Relaxed structures: Sb2Se3

One point defect at a time was put into Sb2Se3: Sb vacancy (5-fold site); O interstitial. The perfect cell has 40 atoms. Its lattice was held, and the atoms relaxed.

A neutral Sb vacancy (5-fold site) in Sb2Se3 (Pnma), 40-atom cell, spin-polarized, relaxed in PBE+D3(BJ):
39
Lattice="0 -7.9788 0 11.6901 0 0 0 3.9894 11.3295" pbc="T T T"
Se 7.347 -4.987 0.604
Se 7.358 -0.997 0.616
Sb 1.881 -0.997 0.661
Se 11.54 -4.987 1.181
Se 11.057 -0.997 1.521
Sb 6.059 -6.984 1.941
Sb 6.059 -2.99 1.941
Se 2.529 -6.942 2.247
Se 2.529 -3.031 2.247
Se 8.358 -2.995 3.427
Se 8.358 1 3.427
Sb 0.278 -3.037 3.68
Sb 0.278 1.043 3.68
Se 5.162 -4.987 4.143
Se 5.167 -0.997 4.139
Se 1.497 -4.987 5.118
Se 1.425 -0.997 5.102
Sb 7.579 -4.987 5.221
Sb 7.588 -0.997 5.236
Sb 4.073 -2.988 6.116
Sb 4.073 0.993 6.116
Se 10.096 -3.003 6.22
Se 10.096 1.009 6.22
Se 6.475 -2.989 7.194
Se 6.475 0.994 7.194
Sb 11.336 -0.997 7.54
Sb 11.339 -4.987 7.764
Se 3.301 -4.987 7.915
Se 3.292 -0.997 7.907
Se 9.111 -0.997 9.134
Se 9.107 2.992 9.211
Sb 5.56 -0.997 9.428
Sb 5.558 2.992 9.472
Se 0.671 -3.013 9.59
Se 0.671 1.018 9.59
Se 4.268 -2.992 10.762
Se 4.268 0.998 10.762
Sb 10.107 -2.89 10.935
Sb 10.107 0.895 10.935

A neutral O interstitial in Sb2Se3 (Pnma), 40-atom cell, relaxed in PBE+D3(BJ):
41
Lattice="0 -7.9788 0 11.6901 0 0 0 3.9894 11.3295" pbc="T T T"
Sb 1.74 -4.97 0.29
Sb 1.74 -1.014 0.29
Se 7.441 -5.064 0.83
Se 7.441 -0.92 0.83
Se 11.031 -4.972 1.44
Se 11.031 -1.012 1.44
Sb 5.969 -6.981 1.983
Se 2.466 -6.981 2.119
Se 2.532 -2.992 2.145
Sb 6.005 -2.992 2.217
Sb 0.128 0.997 3.427
Se 8.334 -2.992 3.509
Se 8.304 0.997 3.522
Sb 0.252 -2.992 3.638
Se 5.13 -4.958 4.157
Se 5.13 -1.026 4.157
Se 1.507 -5.007 4.926
Se 1.507 -0.977 4.926
Sb 7.509 -4.98 5.333
Sb 7.509 -1.004 5.333
Se 10.258 -2.992 6.16
Se 10.201 0.997 6.235
Sb 3.994 -2.992 6.298
Sb 3.857 0.997 6.36
Se 6.352 0.997 7.111
Se 6.452 -2.992 7.201
Sb 11.671 -5.013 7.394
Sb 11.671 -0.971 7.394
Se 3.285 -4.959 8.065
Se 3.285 -1.025 8.065
Se 9.218 -4.84 8.878
Se 9.218 -1.144 8.878
Se 0.699 -2.992 9.729
Se 0.531 0.997 9.732
Sb 6.13 -0.773 9.792
Sb 6.13 2.768 9.792
O 7.329 0.997 9.966
Sb 9.469 0.997 10.492
Se 4.348 0.997 10.735
Sb 9.977 -2.992 10.804
Se 4.418 -2.992 10.856
